Relaxed structures: IrTe6Br3

In IrTe6Br3, one Ir atom in 4 was replaced by Co or Pd. All runs used one cell of 40 atoms, in which the atoms and the lattice relaxed.

IrTe6Br3 (R-3c), relaxed in r2SCAN+rVV10 (VASP):
{"group": "R-3c", "cell": {"a": 14.796, "c": 9.845}, "sites": [["Br", "18e", 0, 0.2701, 0.75], ["Ir", "6a", 0, 0, 0.25], ["Te", "36f", 0.0747, 0.1715, 0.0952]]}

IrTe6Br3 (R-3c), relaxed in rev-vdW-DF2 (VASP):
{"group": "R-3c", "cell": {"a": 14.757, "c": 9.893}, "sites": [["Br", "18e", 0, 0.2724, 0.75], ["Ir", "6a", 0, 0, 0.25], ["Te", "36f", 0.0749, 0.1727, 0.0959]]}

Co substituting for Ir in IrTe6Br3 (R-3c), 1 in 4, relaxed in r2SCAN+rVV10 (VASP):
{"group": "R32", "cell": {"a": 14.778, "c": 19.618}, "sites": [["Br", "9d", 0, 0.2691, 0], ["Br", "9e", 0, 0.2702, 0.5], ["Br", "18f", 0.0028, 0.7317, 0.7496], ["Co", "3a", 0, 0, 0], ["Ir", "3b", 0, 0, 0.5], ["Ir", "6c", 0, 0, 0.2488], ["Te", "18f", 0.0716, 0.9032, 0.0747], ["Te", "18f", 0.0731, 0.1709, 0.8291], ["Te", "18f", 0.0748, 0.9031, 0.5776], ["Te", "18f", 0.0751, 0.1717, 0.3267]]}

Co substituting for Ir in IrTe6Br3 (R-3c), 1 in 4, relaxed in rev-vdW-DF2 (VASP):
{"group": "R32", "cell": {"a": 14.73, "c": 19.725}, "sites": [["Br", "9d", 0, 0.2716, 0], ["Br", "9e", 0, 0.2728, 0.5], ["Br", "18f", 0.0025, 0.729, 0.7497], ["Co", "3a", 0, 0, 0], ["Ir", "3b", 0, 0, 0.5], ["Ir", "6c", 0, 0, 0.249], ["Te", "18f", 0.0715, 0.903, 0.0739], ["Te", "18f", 0.0735, 0.1723, 0.8285], ["Te", "18f", 0.0752, 0.9021, 0.5772], ["Te", "18f", 0.0754, 0.173, 0.3265]]}

Pd substituting for Ir in IrTe6Br3 (R-3c), 1 in 4, relaxed in r2SCAN+rVV10 (VASP):
{"group": "R32", "cell": {"a": 14.791, "c": 19.694}, "sites": [["Br", "9d", 0, 0.2687, 0], ["Br", "9e", 0, 0.2699, 0.5], ["Br", "18f", 0.0058, 0.7323, 0.7473], ["Ir", "3b", 0, 0, 0.5], ["Ir", "6c", 0, 0, 0.2494], ["Pd", "3a", 0, 0, 0], ["Te", "18f", 0.074, 0.1708, 0.8284], ["Te", "18f", 0.0748, 0.9034, 0.5775], ["Te", "18f", 0.0753, 0.8979, 0.0797], ["Te", "18f", 0.0754, 0.1717, 0.3271]]}

Pd substituting for Ir in IrTe6Br3 (R-3c), 1 in 4, relaxed in rev-vdW-DF2 (VASP):
{"group": "R32", "cell": {"a": 14.744, "c": 19.78}, "sites": [["Br", "9d", 0, 0.2712, 0], ["Br", "9e", 0, 0.2726, 0.5], ["Br", "18f", 0.0058, 0.7297, 0.7476], ["Ir", "3b", 0, 0, 0.5], ["Ir", "6c", 0, 0, 0.2494], ["Pd", "3a", 0, 0, 0], ["Te", "18f", 0.0744, 0.1721, 0.828], ["Te", "18f", 0.075, 0.9023, 0.5771], ["Te", "18f", 0.0756, 0.8971, 0.079], ["Te", "18f", 0.0756, 0.173, 0.3266]]}
